Relaxed structures: Fe

Films of Fe with (001) faces were cut to different thicknesses. Each has the bulk's composition, and bare surfaces. The in-plane lattice was held at the bulk's, and all atoms relaxed.

Fe (Fm-3m), relaxed in PBEsol (GPAW) (doubtful):
{"group": "Fm-3m", "cell": {"a": 3.421}, "sites": [["Fe", "4a", 0, 0, 0]]}

The (001) surface of Fe (Fm-3m), 3.4 Å film, relaxed in PBEsol (GPAW) (doubtful):
2
Lattice="2.4192 0 0 0 2.4192 0 0 0 14.7013" pbc="T T F"
Fe 1.21 1.21 6.607
Fe 0 0 8.094

The (001) surface of Fe (Fm-3m), 3.4 Å film, relaxed in LDA (VASP) (doubtful):
2
Lattice="2.3877 0 0 0 2.3877 0 0 0 14.7013" pbc="T T F"
Fe 1.194 1.194 6.621
Fe 0 0 8.08

The (001) surface of Fe (Fm-3m), 8.5 Å film, relaxed in PBEsol (GPAW) (doubtful):
5
Lattice="2.4192 0 0 0 2.4192 0 0 0 19.8053" pbc="T T F"
Fe 1.21 1.21 6.549
Fe 0 0 8.168
Fe 1.21 1.21 9.903
Fe 0 0 11.637
Fe 1.21 1.21 13.256

The (001) surface of Fe (Fm-3m), 8.5 Å film, relaxed in LDA (VASP) (doubtful):
5
Lattice="2.3877 0 0 0 2.3877 0 0 0 19.8053" pbc="T T F"
Fe 1.194 1.194 6.596
Fe 0 0 8.192
Fe 1.194 1.194 9.903
Fe 0 0 11.614
Fe 1.194 1.194 13.209

The (001) surface of Fe (Fm-3m), 13.6 Å film, relaxed in PBEsol (GPAW) (doubtful):
8
Lattice="2.4192 0 0 0 2.4192 0 0 0 24.9093" pbc="T T F"
Fe 1.21 1.21 6.545
Fe 0 0 8.139
Fe 1.21 1.21 9.921
Fe 0 0 11.573
Fe 1.21 1.21 13.336
Fe 0 0 14.989
Fe 1.21 1.21 16.77
Fe 0 0 18.364

The (001) surface of Fe (Fm-3m), 13.6 Å film, relaxed in LDA (VASP) (doubtful):
8
Lattice="2.3877 0 0 0 2.3877 0 0 0 24.9093" pbc="T T F"
Fe 1.194 1.194 6.624
Fe 0 0 8.193
Fe 1.194 1.194 9.955
Fe 0 0 11.582
Fe 1.194 1.194 13.327
Fe 0 0 14.954
Fe 1.194 1.194 16.716
Fe 0 0 18.285

The (001) surface of Fe (Fm-3m), 18.7 Å film, relaxed in PBEsol (GPAW) (doubtful):
11
Lattice="2.4192 0 0 0 2.4192 0 0 0 30.0132" pbc="T T F"
Fe 1.21 1.21 6.528
Fe 0 0 8.126
Fe 1.21 1.21 9.897
Fe 0 0 11.567
Fe 1.21 1.21 13.301
Fe 0 0 15.007
Fe 1.21 1.21 16.712
Fe 0 0 18.446
Fe 1.21 1.21 20.116
Fe 0 0 21.888
Fe 1.21 1.21 23.486

The (001) surface of Fe (Fm-3m), 18.7 Å film, relaxed in LDA (VASP) (doubtful):
11
Lattice="2.3877 0 0 0 2.3877 0 0 0 30.0132" pbc="T T F"
Fe 1.194 1.194 6.643
Fe 0 0 8.217
Fe 1.194 1.194 9.967
Fe 0 0 11.611
Fe 1.194 1.194 13.323
Fe 0 0 15.007
Fe 1.194 1.194 16.69
Fe 0 0 18.402
Fe 1.194 1.194 20.046
Fe 0 0 21.796
Fe 1.194 1.194 23.37
